Relaxed structures: TaWN2

Biaxial strain was applied to TaWN2 in the (0001) plane. Positive strain is tensile. The atoms and the rest of the lattice relaxed, so that the only stress is the imposed one.

TaWN2 (P3m1), -1.6% biaxial strain in the (0001) plane, relaxed in PBE (VASP):
{"group": "P3m1", "cell": {"a": 3.003, "c": 12.639}, "sites": [["N", "1b", "1/3", "2/3", 0.1737], ["N", "1b", "1/3", "2/3", 0.677], ["N", "1c", "2/3", "1/3", 0.4251], ["N", "1c", "2/3", "1/3", 0.9231], ["Ta", "1b", "1/3", "2/3", 0.0167], ["Ta", "1c", "2/3", "1/3", 0.2677], ["W", "1b", "1/3", "2/3", 0.5189], ["W", "1c", "2/3", "1/3", 0.7678]]}

TaWN2 (P3m1), -0.8% biaxial strain in the (0001) plane, relaxed in PBE (VASP):
{"group": "P3m1", "cell": {"a": 3.028, "c": 12.554}, "sites": [["N", "1b", "1/3", "2/3", 0.1741], ["N", "1b", "1/3", "2/3", 0.6774], ["N", "1c", "2/3", "1/3", 0.4257], ["N", "1c", "2/3", "1/3", 0.9235], ["Ta", "1b", "1/3", "2/3", 0.0162], ["Ta", "1c", "2/3", "1/3", 0.2673], ["W", "1b", "1/3", "2/3", 0.5188], ["W", "1c", "2/3", "1/3", 0.7671]]}

TaWN2 (P3m1), +0.8% biaxial strain in the (0001) plane, relaxed in PBE (VASP):
{"group": "P3m1", "cell": {"a": 3.077, "c": 12.381}, "sites": [["N", "1b", "1/3", "2/3", 0.175], ["N", "1b", "1/3", "2/3", 0.6784], ["N", "1c", "2/3", "1/3", 0.4269], ["N", "1c", "2/3", "1/3", 0.9242], ["Ta", "1b", "1/3", "2/3", 0.0149], ["Ta", "1c", "2/3", "1/3", 0.2665], ["W", "1b", "1/3", "2/3", 0.5184], ["W", "1c", "2/3", "1/3", 0.7657]]}

TaWN2 (P3m1), +1.6% biaxial strain in the (0001) plane, relaxed in PBE (VASP):
{"group": "P3m1", "cell": {"a": 3.101, "c": 12.291}, "sites": [["N", "1b", "1/3", "2/3", 0.1754], ["N", "1b", "1/3", "2/3", 0.6791], ["N", "1c", "2/3", "1/3", 0.4276], ["N", "1c", "2/3", "1/3", 0.9245], ["Ta", "1b", "1/3", "2/3", 0.0142], ["Ta", "1c", "2/3", "1/3", 0.2661], ["W", "1b", "1/3", "2/3", 0.5182], ["W", "1c", "2/3", "1/3", 0.7649]]}

TaWN2 (P3m1), +1.6% biaxial strain in the (0001) plane, other dimensions held, relaxed in PBE (VASP):
{"group": "P3m1", "cell": {"a": 3.101, "c": 12.469}, "sites": [["N", "1b", "1/3", "2/3", 0.175], ["N", "1b", "1/3", "2/3", 0.6786], ["N", "1c", "2/3", "1/3", 0.4269], ["N", "1c", "2/3", "1/3", 0.9242], ["Ta", "1b", "1/3", "2/3", 0.0148], ["Ta", "1c", "2/3", "1/3", 0.2665], ["W", "1b", "1/3", "2/3", 0.5184], ["W", "1c", "2/3", "1/3", 0.7656]]}
